Relaxed structures: HfTi2VSi8

One point defect at a time was put into HfTi2VSi8: V-on-Si antisite (next to 2 Hf, 2 Si and 4 Ti); Ti vacancy (site 2 of 2). The perfect cell has 36 atoms. Its lattice was held, and the atoms relaxed.

A neutral V-on-Si antisite (next to 2 Hf, 2 Si and 4 Ti) in HfTi2VSi8 (P1), 36-atom cell, relaxed in r2SCAN:
36
Lattice="0.0022 -3.5318 -7.1509 -6.8211 5.2977 0.0021 6.8211 5.2977 -0.0021" pbc="T T T"
Ti 1.387 3.464 -6.355
Si -0.923 -1.766 -6.293
Si -3.437 0.003 -6.281
Ti -5.422 1.834 -6.345
Si -0.945 1.767 -6.298
Si 3.428 1.757 -6.26
Si -3.382 3.538 -6.26
Ti 1.419 -0.002 -6.248
Si -0.632 5.301 -6.114
V 1.35 5.297 -4.556
Ti -1.426 0 -4.477
Si -3.425 1.758 -4.486
Si 0.645 1.782 -4.53
Si -6.172 3.515 -4.519
Ti -1.406 3.506 -4.476
Si 3.397 3.54 -4.496
Si -3.332 5.298 -4.487
Ti -1.406 7.09 -4.476
Si -0.632 5.295 -2.82
Hf 1.397 0.004 -2.695
Si 3.511 1.765 -2.669
Si -3.324 3.538 -2.67
Si 3.449 5.294 -2.673
Si -0.885 1.76 -2.641
Hf 1.387 3.471 -2.602
Si 5.927 3.537 -2.639
Hf 1.377 7.12 -2.591
V -1.46 3.525 -0.889
Si 3.487 3.53 -0.866
Si -3.344 5.311 -0.882
V 5.371 5.297 -0.86
V -1.429 7.071 -0.873
Si 3.469 7.052 -0.875
Si 0.686 1.767 -0.837
Si 0.658 5.257 -0.831
Si 0.679 8.87 -0.848

A neutral V-on-Si antisite (next to 2 Hf, 2 Si and 4 Ti) in HfTi2VSi8 (P1), 36-atom cell, relaxed in PBEsol:
36
Lattice="0.0015 -3.5256 -7.1394 -6.7289 5.2883 0.0015 6.7289 5.2884 -0.0015" pbc="T T T"
Si -0.921 -1.761 -6.283
Si -3.397 0.004 -6.274
Ti -5.362 1.828 -6.33
Si -0.941 1.762 -6.287
Si -3.342 3.531 -6.25
Ti 1.355 3.461 -6.338
Ti 1.386 -0.003 -6.236
Si 3.376 1.753 -6.25
Si -0.65 5.291 -6.117
Ti -1.399 0 -4.473
Si -3.384 1.759 -4.48
Si 0.669 1.777 -4.524
Si -6.055 3.511 -4.515
Ti -1.378 3.499 -4.472
Si 3.346 3.529 -4.491
Si -3.29 5.288 -4.481
V 1.323 5.288 -4.549
Ti -1.378 7.078 -4.472
Si -0.657 5.286 -2.801
Hf 1.365 0.005 -2.692
Si 3.463 1.763 -2.666
Si -3.279 3.532 -2.666
Si 3.402 5.283 -2.666
Si -0.889 1.756 -2.635
Hf 1.356 3.47 -2.604
Si 5.832 3.532 -2.635
Hf 1.346 7.103 -2.593
V -1.431 3.523 -0.886
Si 3.432 3.522 -0.862
Si -3.306 5.302 -0.88
V 5.308 5.283 -0.852
Si 3.416 7.039 -0.871
V -1.4 7.06 -0.868
Si 0.716 1.765 -0.834
Si 0.69 5.249 -0.826
Si 0.708 8.852 -0.847

A neutral Ti vacancy (site 2 of 2) in HfTi2VSi8 (P1), 36-atom cell, relaxed in r2SCAN:
35
Lattice="0.0022 -3.5318 -7.1509 -6.8211 5.2977 0.0021 6.8211 5.2977 -0.0021" pbc="T T T"
Si -3.299 -0.001 -6.253
Ti 1.438 -0.003 -6.29
Ti -5.353 1.749 -6.266
Si -3.372 3.529 -6.26
Ti 1.474 3.549 -6.252
Si -0.86 5.289 -6.296
Si -0.976 -1.619 -6.21
Si -0.974 1.64 -6.23
Si 3.44 1.769 -6.249
Si 0.647 -1.728 -4.532
Si -3.269 1.718 -4.49
Si 0.647 1.73 -4.535
Ti -1.379 3.52 -4.476
Si 3.55 3.578 -4.488
Si -3.363 5.299 -4.491
Si 0.718 5.295 -4.53
Ti -1.379 7.076 -4.495
Hf 1.416 0.007 -2.655
Si -0.9 1.657 -2.712
Si 3.529 1.766 -2.672
Si -3.307 3.532 -2.69
Hf 1.436 3.538 -2.674
Si 5.922 3.625 -2.691
Si -0.821 5.306 -2.652
Si 3.591 5.296 -2.685
Hf 1.441 7.051 -2.698
V -1.424 3.523 -0.899
Si 3.48 3.538 -0.858
Si -3.341 5.292 -0.888
V 5.4 5.316 -0.871
V -1.406 7.054 -0.875
Si 3.471 7.062 -0.878
Si 0.725 8.813 -0.863
Si 0.635 1.768 -0.828
Si 0.697 5.311 -0.807

A neutral Ti vacancy (site 2 of 2) in HfTi2VSi8 (P1), 36-atom cell, relaxed in PBEsol:
35
Lattice="0.0015 -3.5256 -7.1394 -6.7289 5.2883 0.0015 6.7289 5.2884 -0.0015" pbc="T T T"
Ti 1.405 -0.003 -6.28
Ti -5.296 1.747 -6.258
Si -3.333 3.521 -6.251
Si -0.87 5.281 -6.285
Si -0.974 -1.609 -6.19
Si -3.266 -0.001 -6.249
Si -0.97 1.63 -6.212
Si 3.386 1.767 -6.238
Ti 1.436 3.543 -6.244
Si -3.228 1.716 -4.483
Si 0.678 1.73 -4.528
Ti -1.351 3.515 -4.474
Si -6.051 3.561 -4.524
Si 3.499 3.571 -4.48
Si -3.324 5.29 -4.485
Si 0.735 5.285 -4.525
Ti -1.35 7.063 -4.492
Si -0.908 1.65 -2.717
Si 3.482 1.764 -2.667
Si -3.264 3.525 -2.687
Hf 1.404 3.531 -2.669
Si 5.824 3.623 -2.693
Si 3.54 5.287 -2.677
Hf 1.406 7.039 -2.692
Hf 1.386 0.007 -2.65
Si -0.836 5.296 -2.65
V -1.394 3.513 -0.903
Si 3.427 3.53 -0.854
Si -3.302 5.285 -0.885
V 5.338 5.313 -0.859
V -1.373 7.04 -0.869
Si 3.416 7.05 -0.875
Si 0.743 8.798 -0.858
Si 0.653 1.764 -0.826
Si 0.715 5.302 -0.808
